Relaxed structures: Ba2SrIn

In Ba2SrIn, one Ba atom in 16 (12-fold site) was replaced by Ca or Cs. All runs used one cell of 32 atoms, in which the atoms and the lattice relaxed.

Ba2SrIn (P4mm), relaxed in r2SCAN+D4:
{"group": "P4mm", "cell": {"a": 4.198, "c": 11.175}, "sites": [["Ba", "1a", 0, 0, 0.0037], ["Ba", "1b", 0.5, 0.5, 0.6665], ["In", "1b", 0.5, 0.5, 0.1951], ["Sr", "1a", 0, 0, 0.3591]]}

Ba2SrIn (P4mm), relaxed in HSE06:
{"group": "P4mm", "cell": {"a": 4.25, "c": 11.169}, "sites": [["Ba", "1a", 0, 0, 0.003], ["Ba", "1b", 0.5, 0.5, 0.6664], ["In", "1b", 0.5, 0.5, 0.1948], ["Sr", "1a", 0, 0, 0.3602]]}

Ba2SrIn (P4mm), relaxed in HISS:
{"group": "P4mm", "cell": {"a": 4.254, "c": 11.21}, "sites": [["Ba", "1a", 0, 0, 0.0036], ["Ba", "1b", 0.5, 0.5, 0.6665], ["In", "1b", 0.5, 0.5, 0.1948], ["Sr", "1a", 0, 0, 0.3595]]}

Ca substituting for Ba (12-fold site) in Ba2SrIn (P4mm), 1 in 16, relaxed in r2SCAN:
{"group": "I4mm", "cell": {"a": 11.897, "c": 22.175}, "sites": [["Ba", "2a", 0, 0, 0.4166], ["Ba", "4b", 0, 0.5, 0.417], ["Ba", "8c", 0.2415, 0.2415, 0.9163], ["Ba", "8d", 0, 0.2461, 0.7488], ["Ba", "8d", 0, 0.2529, 0.2492], ["Ca", "2a", 0, 0, 0.9175], ["In", "2a", 0, 0, 0.1589], ["In", "2a", 0, 0, 0.6478], ["In", "4b", 0, 0.5, 0.1516], ["In", "8c", 0.2497, 0.2497, 0.6523], ["Sr", "8d", 0, 0.2465, 0.07], ["Sr", "8d", 0, 0.2519, 0.5693]]}

Ca substituting for Ba (12-fold site) in Ba2SrIn (P4mm), 1 in 16, relaxed in PBEsol:
{"group": "I4mm", "cell": {"a": 11.636, "c": 21.284}, "sites": [["Ba", "2a", 0, 0, 0.415], ["Ba", "4b", 0, 0.5, 0.4147], ["Ba", "8c", 0.2429, 0.2429, 0.9148], ["Ba", "8d", 0, 0.2466, 0.7518], ["Ba", "8d", 0, 0.2521, 0.2527], ["Ca", "2a", 0, 0, 0.9162], ["In", "2a", 0, 0, 0.1583], ["In", "2a", 0, 0, 0.6494], ["In", "4b", 0, 0.5, 0.1538], ["In", "8c", 0.2499, 0.2499, 0.6536], ["Sr", "8d", 0, 0.2474, 0.0673], ["Sr", "8d", 0, 0.2519, 0.5664]]}

Ca substituting for Ba (12-fold site) in Ba2SrIn (P4mm), 1 in 16, relaxed in HSE06:
{"group": "I4mm", "cell": {"a": 12.004, "c": 22.065}, "sites": [["Ba", "2a", 0, 0, 0.417], ["Ba", "4b", 0, 0.5, 0.417], ["Ba", "8c", 0.2415, 0.2415, 0.9163], ["Ba", "8d", 0, 0.2458, 0.7493], ["Ba", "8d", 0, 0.2531, 0.2499], ["Ca", "2a", 0, 0, 0.9167], ["In", "2a", 0, 0, 0.1599], ["In", "2a", 0, 0, 0.6474], ["In", "4b", 0, 0.5, 0.1516], ["In", "8c", 0.2496, 0.2496, 0.6527], ["Sr", "8d", 0, 0.2464, 0.0694], ["Sr", "8d", 0, 0.2518, 0.5685]]}

Ca substituting for Ba (12-fold site) in Ba2SrIn (P4mm), 1 in 16, relaxed in HISS:
{"group": "I4mm", "cell": {"a": 12.02, "c": 22.128}, "sites": [["Ba", "2a", 0, 0, 0.4168], ["Ba", "4b", 0, 0.5, 0.4171], ["Ba", "8c", 0.2422, 0.2422, 0.9163], ["Ba", "8d", 0, 0.2458, 0.7491], ["Ba", "8d", 0, 0.2531, 0.2495], ["Ca", "2a", 0, 0, 0.9165], ["In", "2a", 0, 0, 0.16], ["In", "2a", 0, 0, 0.6476], ["In", "4b", 0, 0.5, 0.1514], ["In", "8c", 0.2496, 0.2496, 0.6526], ["Sr", "8d", 0, 0.2463, 0.0697], ["Sr", "8d", 0, 0.2516, 0.569]]}

Cs substituting for Ba (12-fold site) in Ba2SrIn (P4mm), 1 in 16, relaxed in r2SCAN:
{"group": "I4mm", "cell": {"a": 11.986, "c": 22.438}, "sites": [["Ba", "2a", 0, 0, 0.416], ["Ba", "4b", 0, 0.5, 0.4176], ["Ba", "8c", 0.2474, 0.2474, 0.418], ["Ba", "8d", 0, 0.2502, 0.2479], ["Ba", "8d", 0, 0.2532, 0.7455], ["Cs", "2a", 0, 0, 0.9131], ["In", "2a", 0, 0, 0.1522], ["In", "2a", 0, 0, 0.6545], ["In", "4b", 0, 0.5, 0.1523], ["In", "8c", 0.2499, 0.2499, 0.1518], ["Sr", "8d", 0, 0.2498, 0.5707], ["Sr", "8d", 0, 0.2522, 0.0728]]}

Cs substituting for Ba (12-fold site) in Ba2SrIn (P4mm), 1 in 16, relaxed in PBEsol:
{"group": "I4mm", "cell": {"a": 11.751, "c": 21.446}, "sites": [["Ba", "2a", 0, 0, 0.4148], ["Ba", "4b", 0, 0.5, 0.4163], ["Ba", "8c", 0.2473, 0.2473, 0.4161], ["Ba", "8d", 0, 0.2504, 0.251], ["Ba", "8d", 0, 0.2528, 0.7486], ["Cs", "2a", 0, 0, 0.9128], ["In", "2a", 0, 0, 0.1541], ["In", "2a", 0, 0, 0.6545], ["In", "4b", 0, 0.5, 0.1531], ["In", "8c", 0.2499, 0.2499, 0.1531], ["Sr", "8d", 0, 0.2499, 0.568], ["Sr", "8d", 0, 0.2519, 0.07]]}

Cs substituting for Ba (12-fold site) in Ba2SrIn (P4mm), 1 in 16, relaxed in r2SCAN+D4:
{"group": "I4mm", "cell": {"a": 11.943, "c": 22.357}, "sites": [["Ba", "2a", 0, 0, 0.4159], ["Ba", "4b", 0, 0.5, 0.4176], ["Ba", "8c", 0.2475, 0.2475, 0.4179], ["Ba", "8d", 0, 0.2503, 0.2482], ["Ba", "8d", 0, 0.2532, 0.7458], ["Cs", "2a", 0, 0, 0.9129], ["In", "2a", 0, 0, 0.1523], ["In", "2a", 0, 0, 0.6546], ["In", "4b", 0, 0.5, 0.1523], ["In", "8c", 0.2499, 0.2499, 0.1518], ["Sr", "8d", 0, 0.2498, 0.5705], ["Sr", "8d", 0, 0.2521, 0.0725]]}

Cs substituting for Ba (12-fold site) in Ba2SrIn (P4mm), 1 in 16, relaxed in HSE06:
{"group": "I4mm", "cell": {"a": 12.095, "c": 22.311}, "sites": [["Ba", "2a", 0, 0, 0.4161], ["Ba", "4b", 0, 0.5, 0.4173], ["Ba", "8c", 0.2483, 0.2483, 0.4181], ["Ba", "8d", 0, 0.2509, 0.2489], ["Ba", "8d", 0, 0.2525, 0.7459], ["Cs", "2a", 0, 0, 0.9138], ["In", "2a", 0, 0, 0.1545], ["In", "2a", 0, 0, 0.653], ["In", "4b", 0, 0.5, 0.1525], ["In", "8c", 0.2499, 0.2499, 0.1518], ["Sr", "8d", 0, 0.2505, 0.5696], ["Sr", "8d", 0, 0.2516, 0.0721]]}

Cs substituting for Ba (12-fold site) in Ba2SrIn (P4mm), 1 in 16, relaxed in HISS:
{"group": "I4mm", "cell": {"a": 12.099, "c": 22.399}, "sites": [["Ba", "2a", 0, 0, 0.4159], ["Ba", "4b", 0, 0.5, 0.4172], ["Ba", "8c", 0.2488, 0.2488, 0.418], ["Ba", "8d", 0, 0.2509, 0.2487], ["Ba", "8d", 0, 0.2524, 0.7457], ["Cs", "2a", 0, 0, 0.9138], ["In", "2a", 0, 0, 0.1547], ["In", "2a", 0, 0, 0.653], ["In", "4b", 0, 0.5, 0.1525], ["In", "8c", 0.2499, 0.2499, 0.1518], ["Sr", "8d", 0, 0.2504, 0.5698], ["Sr", "8d", 0, 0.2514, 0.0725]]}
